Relaxed structures: Pb5SSe4

In Pb5SSe4, one Pb atom in 15 (site 1 of 3) was replaced by Al, Ga or Sb. All runs used one cell of 30 atoms, in which the atoms and the lattice relaxed.

Pb5SSe4 (C2/m), relaxed in r2SCAN (VASP):
{"group": "C2/m", "cell": {"a": 7.518, "b": 4.339, "c": 17.895, "beta": 98.08}, "sites": [["Pb", "2a", 0, 0, 0], ["Pb", "4i", 0.099, 0.5, 0.7971], ["Pb", "4i", 0.198, 0, 0.5941], ["S", "2d", 0, 0.5, 0.5], ["Se", "4i", 0.1014, 0, 0.3043], ["Se", "4i", 0.2005, 0.5, 0.1014]]}

Pb5SSe4 (C2/m), relaxed in PBEsol (VASP):
{"group": "C2/m", "cell": {"a": 7.427, "b": 4.286, "c": 17.685, "beta": 98.09}, "sites": [["Pb", "2a", 0, 0, 0], ["Pb", "4i", 0.099, 0.5, 0.797], ["Pb", "4i", 0.1979, 0, 0.5938], ["S", "2d", 0, 0.5, 0.5], ["Se", "4i", 0.1015, 0, 0.3044], ["Se", "4i", 0.2005, 0.5, 0.1015]]}

Al substituting for Pb (site 1 of 3) in Pb5SSe4 (C2/m), 1 in 15, relaxed in r2SCAN (VASP):
{"group": "C2/m", "cell": {"a": 7.476, "b": 12.915, "c": 17.719, "beta": 97.94}, "sites": [["Al", "2a", 0, 0, 0], ["Pb", "4g", 0, 0.3336, 0], ["Pb", "4i", 0.1024, 0.5, 0.8017], ["Pb", "4i", 0.2013, 0, 0.5952], ["Pb", "8j", 0.0989, 0.1659, 0.8013], ["Pb", "8j", 0.1969, 0.332, 0.5952], ["S", "2d", 0, 0.5, 0.5], ["S", "4h", 0, 0.1702, 0.5], ["Se", "4i", 0.0955, 0, 0.2943], ["Se", "4i", 0.2347, 0.5, 0.0894], ["Se", "8j", 0.1015, 0.334, 0.3018], ["Se", "8j", 0.1733, 0.1447, 0.0868]]}

Al substituting for Pb (site 1 of 3) in Pb5SSe4 (C2/m), 1 in 15, relaxed in PBEsol (VASP):
{"group": "C2/m", "cell": {"a": 7.386, "b": 12.756, "c": 17.493, "beta": 97.97}, "sites": [["Al", "2a", 0, 0, 0], ["Pb", "4g", 0, 0.3338, 0], ["Pb", "4i", 0.0979, 0.5, 0.8016], ["Pb", "4i", 0.1978, 0, 0.595], ["Pb", "8j", 0.1012, 0.1684, 0.8012], ["Pb", "8j", 0.1985, 0.3336, 0.595], ["S", "2d", 0, 0.5, 0.5], ["S", "4h", 0, 0.1687, 0.5], ["Se", "4i", 0.0965, 0, 0.2954], ["Se", "4i", 0.2337, 0.5, 0.0899], ["Se", "8j", 0.1009, 0.3335, 0.3019], ["Se", "8j", 0.175, 0.1463, 0.0881]]}

Ga substituting for Pb (site 1 of 3) in Pb5SSe4 (C2/m), 1 in 15, relaxed in r2SCAN (VASP):
{"group": "C2/m", "cell": {"a": 7.463, "b": 12.937, "c": 17.769, "beta": 98.13}, "sites": [["Ga", "2a", 0, 0, 0], ["Pb", "4g", 0, 0.3332, 0], ["Pb", "4i", 0.0976, 0.5, 0.8018], ["Pb", "4i", 0.1984, 0, 0.5957], ["Pb", "8j", 0.1018, 0.1681, 0.8017], ["Pb", "8j", 0.1984, 0.3332, 0.5955], ["S", "2d", 0, 0.5, 0.5], ["S", "4h", 0, 0.168, 0.5], ["Se", "4i", 0.0988, 0, 0.2998], ["Se", "4i", 0.2147, 0.5, 0.0965], ["Se", "8j", 0.1013, 0.3338, 0.3028], ["Se", "8j", 0.19, 0.1582, 0.0957]]}

Ga substituting for Pb (site 1 of 3) in Pb5SSe4 (C2/m), 1 in 15, relaxed in PBEsol (VASP):
{"group": "C2/m", "cell": {"a": 7.378, "b": 12.783, "c": 17.531, "beta": 98.15}, "sites": [["Ga", "2a", 0, 0, 0], ["Pb", "4g", 0, 0.3334, 0], ["Pb", "4i", 0.0956, 0.5, 0.8015], ["Pb", "4i", 0.1968, 0, 0.5954], ["Pb", "8j", 0.1032, 0.1696, 0.8016], ["Pb", "8j", 0.1993, 0.3339, 0.5952], ["S", "2d", 0, 0.5, 0.5], ["S", "4h", 0, 0.1677, 0.5], ["Se", "4i", 0.0988, 0, 0.2993], ["Se", "4i", 0.2168, 0.5, 0.0961], ["Se", "8j", 0.1011, 0.3336, 0.303], ["Se", "8j", 0.1886, 0.157, 0.0949]]}

Sb substituting for Pb (site 1 of 3) in Pb5SSe4 (C2/m), 1 in 15, relaxed in r2SCAN (VASP):
{"group": "C2/m", "cell": {"a": 7.434, "b": 12.985, "c": 18.037, "beta": 98.43}, "sites": [["Pb", "4g", 0, 0.3334, 0], ["Pb", "4i", 0.0973, 0.5, 0.7981], ["Pb", "4i", 0.1999, 0, 0.5946], ["Pb", "8j", 0.1002, 0.1663, 0.7972], ["Pb", "8j", 0.1977, 0.3328, 0.5941], ["S", "2d", 0, 0.5, 0.5], ["S", "4h", 0, 0.1683, 0.5], ["Sb", "2a", 0, 0, 0], ["Se", "4i", 0.0972, 0, 0.3006], ["Se", "4i", 0.2116, 0.5, 0.0987], ["Se", "8j", 0.1003, 0.334, 0.3037], ["Se", "8j", 0.1896, 0.1591, 0.0963]]}

Sb substituting for Pb (site 1 of 3) in Pb5SSe4 (C2/m), 1 in 15, relaxed in PBEsol (VASP):
{"group": "C2/m", "cell": {"a": 7.33, "b": 12.837, "c": 17.839, "beta": 98.46}, "sites": [["Pb", "4g", 0, 0.3335, 0], ["Pb", "4i", 0.0965, 0.5, 0.7977], ["Pb", "4i", 0.1988, 0, 0.5941], ["Pb", "8j", 0.1006, 0.1675, 0.7973], ["Pb", "8j", 0.1982, 0.3333, 0.5939], ["S", "2d", 0, 0.5, 0.5], ["S", "4h", 0, 0.1673, 0.5], ["Sb", "2a", 0, 0, 0], ["Se", "4i", 0.0985, 0, 0.301], ["Se", "4i", 0.2123, 0.5, 0.0982], ["Se", "8j", 0.1003, 0.3337, 0.3037], ["Se", "8j", 0.1907, 0.1596, 0.0968]]}
